Relaxed structures: BeAu2

In BeAu2, every Be atom was replaced by Al or Mn. Each began in the structure of BeAu2, and the atoms and the lattice relaxed within its symmetry.

BeAu2 (I4/mmm), relaxed in PBE (VASP):
{"group": "I4/mmm", "cell": {"a": 2.906, "c": 10.392}, "sites": [["Au", "4e", 0, 0, 0.3589], ["Be", "2a", 0, 0, 0]]}

AlAu2 (I4/mmm), relaxed in PBE (VASP):
{"group": "I4/mmm", "cell": {"a": 3.059, "c": 10.842}, "sites": [["Al", "2a", 0, 0, 0], ["Au", "4e", 0, 0, 0.3496]]}

MnAu2 (I4/mmm), held on the lattice of BeAu2, spin-polarized, relaxed in PBE (VASP):
{"group": "I4/mmm", "cell": {"a": 2.906, "c": 10.392}, "sites": [["Au", "4e", 0, 0, 0.3427], ["Mn", "2a", 0, 0, 0]]}
